Crystal record: Ti2Pd2GaSb (I-42d)

The starting structure is a calculated one from the Open Quantum Materials Database.

Method
PBEsol: plane-wave DFT (VASP), gave the structure
HSE06: hybrid DFT (VASP), at the PBEsol geometry
SevenNet-0: machine-learned potential, relaxed for itself
r2SCAN: meta-GGA DFT (GPAW), at the PBEsol geometry

Computing times, on virtual CPUs of a shared Intel Xeon server
Method | k-points | One run
PBEsol (VASP) | 6×6×6 | not given
r2SCAN (GPAW) | 6×6×6 | 15 min on 8 CPUs
HSE06 (VASP) | 3×3×3 | not given
SevenNet-0 | n/a | under 1 s on 1 CPU
One run is the wall time to compute the 12-atom cell from scratch, at fixed geometry with those k-points, plus any analysis of its bands, orbitals and charges, which differs between methods. Semilocal runs correct the energies, forces and stresses of HSE06 (VASP) for a coarse k-mesh, and a single run's time leaves them out.

Spin-orbit coupling is left out of the properties listed below, though the crystal holds Sb. The HSE06 k-mesh is coarse, which can put its gap about 0.1 eV off.

Properties
Property | Method and value
Band gap (eV) | PBEsol gives 0.58, HSE06 gives 0.86, r2SCAN gives 0.66
Formation energy (eV/atom) | PBEsol gives −0.616, SevenNet-0 gives −0.616
Volume per atom (Å³) | PBEsol gives 18.19, SevenNet-0 gives 18.95
Bulk modulus (GPa) | SevenNet-0 gives 114
Harmonic-mean electron mass (m_e) | HSE06 gives 0.778
Harmonic-mean hole mass (m_e) | PBEsol gives 1.01, HSE06 gives 0.87
Highest TO phonon at Γ (cm⁻¹) | PBEsol gives 268, SevenNet-0 gives 224

In PBEsol the gap is direct; the valence edge is mainly Ti d; the conduction edge is mainly Ti d and Pd d.

Stability
At 0 K, PBEsol finds no imaginary vibration at the zone centre.

Structure
{"space_group": "I-42d (No. 122)", "abc_angstrom": [6.028, 6.028, 12.013], "angles": [90, 90, 90], "sites": [["Ti", "8c", 0, 0, 0.2443], ["Ga", "4a", 0, 0, 0], ["Pd", "8d", 0.25, 0.2575, 0.375], ["Sb", "4b", 0, 0, 0.5]]}